Computed properties of Cu5Pt3Ni2 (P2/m)

Cu5Pt3Ni2 was modelled from Fe5Pt3Ni2 (P2/m; itself made from FePt by substitution) by replacing Fe by Cu.

How was it computed?
LDA: plane-wave DFT (VASP), gave the structure
MACE-MPA-0: machine-learned potential, relaxed for itself

Computing times, on virtual CPUs of a shared server
Method | k-points | One run
LDA (VASP) | 5×13×5 | 1.8 min on 4 CPUs
MACE-MPA-0 | n/a | under 1 s on 1 CPU
One run is the wall time to compute the 10-atom cell from scratch, at fixed geometry with those k-points, plus any analysis of its bands, orbitals and charges, which differs between methods.

The density of states is a broadened average over interpolated bands, and can be 20% or more from the value at the Fermi level itself. The orbitals' densities at the program's own Fermi level add up to more than the LDA density of states. Two such values in three are over 10% too low, and some by half. The properties listed below are for a state with no moment on Ni.

Where are the atoms?
Monoclinic, P2/m (No. 10), with a = 6.267 Å, b = 2.673 Å, c = 7.380 Å, β = 102.5°
Cu 1a (0, 0, 0), 2m (0.384, 0, 0.198), 2m (0.185, 0, 0.587)
Ni 2n (0.097, 1/2, 0.299)
Pt 2n (0.706, 1/2, 0.111), 1h (1/2, 1/2, 1/2)

What does the calculation predict?
Property | LDA | MACE-MPA-0
Formation energy (eV/atom) | −0.038 | −0.063
Volume per atom (Å³) | 12.07 | 13.01
Bulk modulus (GPa) | n/a | 166
Density of states at E_F (states/eV per atom) | 1.01 | n/a

It has no band gap in LDA, and the states at the Fermi level are mainly Ni d, Pt d and Cu d.

What is known of its stability?
At 0 K, MACE-MPA-0 finds no imaginary vibration in a supercell of 80 atoms.